Relaxed structures: InAl3P3Sb

In InAl3P3Sb, every Al atom was replaced by B or Ga. Each began in the structure of InAl3P3Sb, and the atoms and the lattice relaxed within its symmetry.

InAl3P3Sb (R3m), relaxed in SOGGA (VASP):
{"group": "R3m", "cell": {"a": 4.044, "c": 39.798}, "sites": [["Al", "3a", 0, 0, 0.0065], ["Al", "3a", 0, 0, 0.2461], ["Al", "3a", 0, 0, 0.7497], ["In", "3a", 0, 0, 0.4983], ["P", "3a", 0, 0, 0.0658], ["P", "3a", 0, 0, 0.5622], ["P", "3a", 0, 0, 0.8088], ["Sb", "3a", 0, 0, 0.3126]]}

InAl3P3Sb (R3m), relaxed in r2SCAN+D4+SOC (our DFT code):
{"group": "R3m", "cell": {"a": 4.052, "c": 39.879}, "sites": [["Al", "3a", 0, 0, 0.0062], ["Al", "3a", 0, 0, 0.2465], ["Al", "3a", 0, 0, 0.7496], ["In", "3a", 0, 0, 0.4983], ["P", "3a", 0, 0, 0.0655], ["P", "3a", 0, 0, 0.5624], ["P", "3a", 0, 0, 0.8086], ["Sb", "3a", 0, 0, 0.3128]]}

InAl3P3Sb (R3m), relaxed in HISS (our DFT code):
{"group": "R3m", "cell": {"a": 4.046, "c": 39.803}, "sites": [["Al", "3a", 0, 0, 0.2502], ["Al", "3a", 0, 0, 0.7535], ["Al", "3a", 0, 0, 0.9939], ["In", "3a", 0, 0, 0.5017], ["P", "3a", 0, 0, 0.1912], ["P", "3a", 0, 0, 0.4378], ["P", "3a", 0, 0, 0.9346], ["Sb", "3a", 0, 0, 0.6871]]}

InAl3P3Sb (R3m), relaxed in LDA (CP2K):
{"group": "R3m", "cell": {"a": 4.026, "c": 39.558}, "sites": [["Al", "3a", 0, 0, 0.2504], ["Al", "3a", 0, 0, 0.7535], ["Al", "3a", 0, 0, 0.994], ["In", "3a", 0, 0, 0.5016], ["P", "3a", 0, 0, 0.1913], ["P", "3a", 0, 0, 0.4375], ["P", "3a", 0, 0, 0.9346], ["Sb", "3a", 0, 0, 0.6871]]}

InB3P3Sb (R3m), relaxed in PBEsol (our DFT code):
{"group": "R3m", "cell": {"a": 3.51, "c": 36.094}, "sites": [["B", "3a", 0, 0, 0.2563], ["B", "3a", 0, 0, 0.7465], ["B", "3a", 0, 0, 0.9934], ["In", "3a", 0, 0, 0.4991], ["P", "3a", 0, 0, 0.2025], ["P", "3a", 0, 0, 0.429], ["P", "3a", 0, 0, 0.9399], ["Sb", "3a", 0, 0, 0.6832]]}

InB3P3Sb (R3m), relaxed in SOGGA (VASP):
{"group": "R3m", "cell": {"a": 3.486, "c": 36.163}, "sites": [["B", "3a", 0, 0, 0.2565], ["B", "3a", 0, 0, 0.7466], ["B", "3a", 0, 0, 0.9931], ["In", "3a", 0, 0, 0.4987], ["P", "3a", 0, 0, 0.2029], ["P", "3a", 0, 0, 0.4289], ["P", "3a", 0, 0, 0.9399], ["Sb", "3a", 0, 0, 0.6834]]}

InB3P3Sb (R3m), relaxed in r2SCAN+D4+SOC (our DFT code):
{"group": "R3m", "cell": {"a": 3.534, "c": 35.997}, "sites": [["B", "3a", 0, 0, 0.0064], ["B", "3a", 0, 0, 0.2535], ["B", "3a", 0, 0, 0.744], ["In", "3a", 0, 0, 0.5004], ["P", "3a", 0, 0, 0.0602], ["P", "3a", 0, 0, 0.5705], ["P", "3a", 0, 0, 0.798], ["Sb", "3a", 0, 0, 0.317]]}

InB3P3Sb (R3m), relaxed in HSE06 (our DFT code):
{"group": "R3m", "cell": {"a": 3.541, "c": 35.94}, "sites": [["B", "3a", 0, 0, 0.256], ["B", "3a", 0, 0, 0.7464], ["B", "3a", 0, 0, 0.9937], ["In", "3a", 0, 0, 0.5], ["P", "3a", 0, 0, 0.2018], ["P", "3a", 0, 0, 0.4295], ["P", "3a", 0, 0, 0.9397], ["Sb", "3a", 0, 0, 0.683]]}

InB3P3Sb (R3m), relaxed in HISS (our DFT code):
{"group": "R3m", "cell": {"a": 3.53, "c": 35.747}, "sites": [["B", "3a", 0, 0, 0.0062], ["B", "3a", 0, 0, 0.2535], ["B", "3a", 0, 0, 0.7441], ["In", "3a", 0, 0, 0.4999], ["P", "3a", 0, 0, 0.0604], ["P", "3a", 0, 0, 0.5703], ["P", "3a", 0, 0, 0.7985], ["Sb", "3a", 0, 0, 0.317]]}

InGa3P3Sb (R3m), relaxed in SOGGA (VASP):
{"group": "R3m", "cell": {"a": 4.025, "c": 39.647}, "sites": [["Ga", "3a", 0, 0, 0.0062], ["Ga", "3a", 0, 0, 0.2467], ["Ga", "3a", 0, 0, 0.7494], ["In", "3a", 0, 0, 0.4984], ["P", "3a", 0, 0, 0.0651], ["P", "3a", 0, 0, 0.5625], ["P", "3a", 0, 0, 0.8086], ["Sb", "3a", 0, 0, 0.3131]]}

InGa3P3Sb (R3m), relaxed in r2SCAN+D4+SOC (our DFT code):
{"group": "R3m", "cell": {"a": 4.039, "c": 39.76}, "sites": [["Ga", "3a", 0, 0, 0.2506], ["Ga", "3a", 0, 0, 0.7529], ["Ga", "3a", 0, 0, 0.9941], ["In", "3a", 0, 0, 0.5017], ["P", "3a", 0, 0, 0.1915], ["P", "3a", 0, 0, 0.4375], ["P", "3a", 0, 0, 0.9352], ["Sb", "3a", 0, 0, 0.6866]]}

InGa3P3Sb (R3m), relaxed in HSE06 (our DFT code):
{"group": "R3m", "cell": {"a": 4.06, "c": 39.934}, "sites": [["Ga", "3a", 0, 0, 0.0058], ["Ga", "3a", 0, 0, 0.2471], ["Ga", "3a", 0, 0, 0.7495], ["In", "3a", 0, 0, 0.4983], ["P", "3a", 0, 0, 0.0648], ["P", "3a", 0, 0, 0.5624], ["P", "3a", 0, 0, 0.8087], ["Sb", "3a", 0, 0, 0.3134]]}

InGa3P3Sb (R3m), relaxed in HISS (our DFT code):
{"group": "R3m", "cell": {"a": 4.032, "c": 39.669}, "sites": [["Ga", "3a", 0, 0, 0.0058], ["Ga", "3a", 0, 0, 0.2472], ["Ga", "3a", 0, 0, 0.7495], ["In", "3a", 0, 0, 0.4983], ["P", "3a", 0, 0, 0.0648], ["P", "3a", 0, 0, 0.5624], ["P", "3a", 0, 0, 0.8087], ["Sb", "3a", 0, 0, 0.3134]]}

InGa3P3Sb (R3m), relaxed in LDA (CP2K):
{"group": "R3m", "cell": {"a": 4.014, "c": 39.497}, "sites": [["Ga", "3a", 0, 0, 0.0058], ["Ga", "3a", 0, 0, 0.247], ["Ga", "3a", 0, 0, 0.7494], ["In", "3a", 0, 0, 0.4984], ["P", "3a", 0, 0, 0.0648], ["P", "3a", 0, 0, 0.5626], ["P", "3a", 0, 0, 0.8086], ["Sb", "3a", 0, 0, 0.3133]]}

InGa3P3Sb (R3m), held on the lattice of InAl3P3Sb, relaxed in r2SCAN (our DFT code):
{"group": "R3m", "cell": {"a": 4.066, "c": 40.016}, "sites": [["Ga", "3a", 0, 0, 0.0059], ["Ga", "3a", 0, 0, 0.2472], ["Ga", "3a", 0, 0, 0.7495], ["In", "3a", 0, 0, 0.4983], ["P", "3a", 0, 0, 0.0648], ["P", "3a", 0, 0, 0.5624], ["P", "3a", 0, 0, 0.8085], ["Sb", "3a", 0, 0, 0.3135]]}

InGa3P3Sb (R3m), held on the lattice of InAl3P3Sb, relaxed in PBEsol (our DFT code):
{"group": "R3m", "cell": {"a": 4.054, "c": 39.878}, "sites": [["Ga", "3a", 0, 0, 0.006], ["Ga", "3a", 0, 0, 0.2469], ["Ga", "3a", 0, 0, 0.7495], ["In", "3a", 0, 0, 0.4983], ["P", "3a", 0, 0, 0.065], ["P", "3a", 0, 0, 0.5624], ["P", "3a", 0, 0, 0.8087], ["Sb", "3a", 0, 0, 0.3133]]}

InGa3P3Sb (R3m), held on the lattice of InAl3P3Sb, relaxed in SOGGA (VASP):
{"group": "R3m", "cell": {"a": 4.044, "c": 39.791}, "sites": [["Ga", "3a", 0, 0, 0.2505], ["Ga", "3a", 0, 0, 0.7532], ["Ga", "3a", 0, 0, 0.9939], ["In", "3a", 0, 0, 0.5017], ["P", "3a", 0, 0, 0.1914], ["P", "3a", 0, 0, 0.4376], ["P", "3a", 0, 0, 0.935], ["Sb", "3a", 0, 0, 0.6868]]}

InGa3P3Sb (R3m), held on the lattice of InAl3P3Sb, relaxed in r2SCAN+D4+SOC (our DFT code):
{"group": "R3m", "cell": {"a": 4.052, "c": 39.876}, "sites": [["Ga", "3a", 0, 0, 0.0059], ["Ga", "3a", 0, 0, 0.2471], ["Ga", "3a", 0, 0, 0.7494], ["In", "3a", 0, 0, 0.4983], ["P", "3a", 0, 0, 0.0648], ["P", "3a", 0, 0, 0.5625], ["P", "3a", 0, 0, 0.8085], ["Sb", "3a", 0, 0, 0.3134]]}

InGa3P3Sb (R3m), held on the lattice of InAl3P3Sb, relaxed in HSE06 (our DFT code):
{"group": "R3m", "cell": {"a": 4.063, "c": 39.972}, "sites": [["Ga", "3a", 0, 0, 0.2505], ["Ga", "3a", 0, 0, 0.7529], ["Ga", "3a", 0, 0, 0.9942], ["In", "3a", 0, 0, 0.5017], ["P", "3a", 0, 0, 0.1913], ["P", "3a", 0, 0, 0.4377], ["P", "3a", 0, 0, 0.9352], ["Sb", "3a", 0, 0, 0.6866]]}

InGa3P3Sb (R3m), held on the lattice of InAl3P3Sb, relaxed in HISS (our DFT code):
{"group": "R3m", "cell": {"a": 4.047, "c": 39.801}, "sites": [["Ga", "3a", 0, 0, 0.2505], ["Ga", "3a", 0, 0, 0.7528], ["Ga", "3a", 0, 0, 0.9943], ["In", "3a", 0, 0, 0.5018], ["P", "3a", 0, 0, 0.1913], ["P", "3a", 0, 0, 0.4377], ["P", "3a", 0, 0, 0.9352], ["Sb", "3a", 0, 0, 0.6865]]}
